Relaxed structures: Pb3SnS4

In Pb3SnS4, every Pb atom was replaced by Zn, Sr or Hg. Each began in the structure of Pb3SnS4, and the atoms and the lattice relaxed within its symmetry.

Pb3SnS4 (Pm-3m), relaxed in PBEsol (VASP):
{"group": "Pm-3m", "cell": {"a": 5.867}, "sites": [["Pb", "3c", 0, 0.5, 0.5], ["S", "1b", 0.5, 0.5, 0.5], ["S", "3d", 0, 0, 0.5], ["Sn", "1a", 0, 0, 0]]}

Pb3SnS4 (Pm-3m), relaxed in MN15 (VASP):
{"group": "Pm-3m", "cell": {"a": 5.933}, "sites": [["Pb", "3c", 0, 0.5, 0.5], ["S", "1b", 0.5, 0.5, 0.5], ["S", "3d", 0, 0, 0.5], ["Sn", "1a", 0, 0, 0]]}

Pb3SnS4 (Pm-3m), relaxed in LDA (SIESTA):
{"group": "Pm-3m", "cell": {"a": 5.845}, "sites": [["Pb", "3c", 0, 0.5, 0.5], ["S", "1b", 0.5, 0.5, 0.5], ["S", "3d", 0, 0, 0.5], ["Sn", "1a", 0, 0, 0]]}

Zn3SnS4 (Pm-3m), unstable to distortion according to a learned potential, relaxed in r2SCAN (GPAW):
{"group": "Pm-3m", "cell": {"a": 5.256}, "sites": [["S", "1b", 0.5, 0.5, 0.5], ["S", "3d", 0, 0, 0.5], ["Sn", "1a", 0, 0, 0], ["Zn", "3c", 0, 0.5, 0.5]]}

Sr3SnS4 (Pm-3m), unstable to distortion according to a learned potential, relaxed in r2SCAN (GPAW):
{"group": "Pm-3m", "cell": {"a": 5.992}, "sites": [["S", "1b", 0.5, 0.5, 0.5], ["S", "3d", 0, 0, 0.5], ["Sn", "1a", 0, 0, 0], ["Sr", "3c", 0, 0.5, 0.5]]}

Sr3SnS4 (Pm-3m), unstable to distortion according to a learned potential, relaxed in MN15 (VASP):
{"group": "Pm-3m", "cell": {"a": 5.993}, "sites": [["S", "1b", 0.5, 0.5, 0.5], ["S", "3d", 0, 0, 0.5], ["Sn", "1a", 0, 0, 0], ["Sr", "3c", 0, 0.5, 0.5]]}

Hg3SnS4 (Pm-3m), unstable to distortion according to a learned potential, relaxed in r2SCAN (GPAW):
{"group": "Pm-3m", "cell": {"a": 5.585}, "sites": [["Hg", "3c", 0, 0.5, 0.5], ["S", "1b", 0.5, 0.5, 0.5], ["S", "3d", 0, 0, 0.5], ["Sn", "1a", 0, 0, 0]]}

Hg3SnS4 (Pm-3m), unstable to distortion according to a learned potential, relaxed in LDA (SIESTA):
{"group": "Pm-3m", "cell": {"a": 5.447}, "sites": [["Hg", "3c", 0, 0.5, 0.5], ["S", "1b", 0.5, 0.5, 0.5], ["S", "3d", 0, 0, 0.5], ["Sn", "1a", 0, 0, 0]]}

Hg3SnS4 (Pm-3m), held on the lattice of Pb3SnS4, relaxed in PBEsol (VASP):
{"group": "Pm-3m", "cell": {"a": 5.866}, "sites": [["Hg", "3c", 0, 0.5, 0.5], ["S", "1b", 0.5, 0.5, 0.5], ["S", "3d", 0, 0, 0.5], ["Sn", "1a", 0, 0, 0]]}

Hg3SnS4 (Pm-3m), held on the lattice of Pb3SnS4, relaxed in r2SCAN (GPAW):
{"group": "Pm-3m", "cell": {"a": 5.93}, "sites": [["Hg", "3c", 0, 0.5, 0.5], ["S", "1b", 0.5, 0.5, 0.5], ["S", "3d", 0, 0, 0.5], ["Sn", "1a", 0, 0, 0]]}
